In10GaPb (C2)

In10GaPb was derived from In10GaSn (C2; itself made from Au5Sn by substitution) by replacing Sn by Pb.

Structure relaxed by PBE in the program VASP. Relaxed separately: the machine-learned potential PET-OMAD-S.

Computing times, on virtual CPUs of a shared server
Method | k-points | One run
PBE (VASP) | 7×7×4 | 3.4 min on 8 CPUs
r2SCAN (VASP) | 7×7×4 | 8.7 min on 16 CPUs
PET-OMAD-S | n/a | under 1 s on 1 CPU
One run is the wall time to compute the 12-atom cell from scratch, at fixed geometry with those k-points, plus any analysis of its bands, orbitals and charges, which differs between methods.

The density of states is a broadened average over interpolated bands, and can be 20% or more from the value at the Fermi level itself. The k-mesh alone can make changes of about 3% in the density of states, so its trend here is hardly resolved.

{"space_group": "C2 (No. 5)", "abc_angstrom": [11.603, 5.768, 10.338], "angles": [90, 108.13, 90], "sites": [["Ga", "2a", 0, 0.9943, 0], ["In", "4c", 0.4998, 0.493, 0.3211], ["In", "4c", 0.2437, 0.8447, 0.2411], ["In", "4c", 0.2551, 0.3511, 0.4171], ["In", "4c", 0.2542, 0.3344, 0.0807], ["In", "4c", 0.0029, 0.4857, 0.1596], ["Pb", "2b", 0, 0.4879, 0.5]]}

Property | PBE | PET-OMAD-S
Formation energy (eV/atom) | 0.019 | 0.028
Volume per atom (Å³) | 27.40 | 25.53
Bulk modulus (GPa) | n/a | 41
Density of states within 0.4 eV of E_F (states/eV per atom) | 0.47 | n/a

It has no band gap in PBE, and the states at the Fermi level are mainly In p and In s.

At 0 K, PET-OMAD-S finds no imaginary vibration in a supercell of 48 atoms.